Ti6FeRuRh4 (I4/mmm)

This crystal was built from Ti3FeRh2 (P4/mmm) by replacing 50% of the Fe by Ru in an ordered pattern.

Method
Structure relaxed by r2SCAN in our DFT code. Relaxed separately: the hybrid HSE06 (our DFT code) and PBEsol (our DFT code).

Computing times, on virtual CPUs of a shared AMD EPYC server
Method | k-points | One run
r2SCAN (our DFT code) | 8×8×8 | 2.4 min on 1 CPU
PBEsol (our DFT code) | 8×8×8 | 81 s on 1 CPU
OFR2 (VASP) | 8×8×8 | not given
r2SCAN+rVV10 (our DFT code) | 8×8×8 | 94 s on 1 CPU
HSEsol (our DFT code) | 8×8×8 | 73 s on 16 CPUs
HSE06 (our DFT code) | 8×8×8 | 82 s on 16 CPUs
One run is the wall time to compute the 12-atom cell from scratch, at fixed geometry with those k-points, plus any analysis of its bands, orbitals and charges, which differs between methods.

The properties listed below are for a state with no moment on Fe. HSE06 tends to make a metal's bands too wide and its moments too large, so a GGA is often nearer to measurement. The density of states is a broadened average over interpolated bands, and can be 20% or more from the value at the Fermi level itself.

Structure
{"space_group": "I4/mmm (No. 139)", "abc_angstrom": [4.205, 4.205, 19.492], "angles": [90, 90, 90], "sites": [["Ti", "4d", 0, 0.5, 0.25], ["Ti", "8g", 0, 0.5, 0.0782], ["Ru", "2b", 0, 0, 0.5], ["Fe", "2a", 0, 0, 0], ["Rh", "4e", 0, 0, 0.3382], ["Rh", "4e", 0, 0, 0.1608]]}

Properties
Property | Method and value
Formation energy (eV/atom) | r2SCAN gives −0.699, HSE06 gives −0.761, PBEsol gives −0.694
Volume per atom (Å³) | r2SCAN gives 14.36, HSE06 gives 14.34, PBEsol gives 14.07
Bulk modulus (GPa) | PBEsol gives 212
Density of states within 0.4 eV of E_F (states/eV per atom) | r2SCAN gives 0.85, HSE06 gives 0.44, PBEsol gives 0.94
Shear modulus (GPa) | PBEsol gives 70
Debye temperature from elasticity (K) | PBEsol gives 399

It has no band gap in r2SCAN, and the states at the Fermi level are mainly Ti d and Rh d. It has none in HSEsol or HSE06 either. The machine-learned potential SevenNet-l3i5 disagrees on the shear modulus, giving 29 GPa.

Stability
At 0 K, r2SCAN finds no imaginary vibration at the zone centre, though the machine-learned potential SevenNet-l3i5 finds it unstable, with imaginary vibration at the zone centre (down to 60i cm⁻¹). Its r2SCAN energy of mixing from Ti3FeRh2 and Ti3RuRh2 in the P4/mmm structure is +6 meV/atom.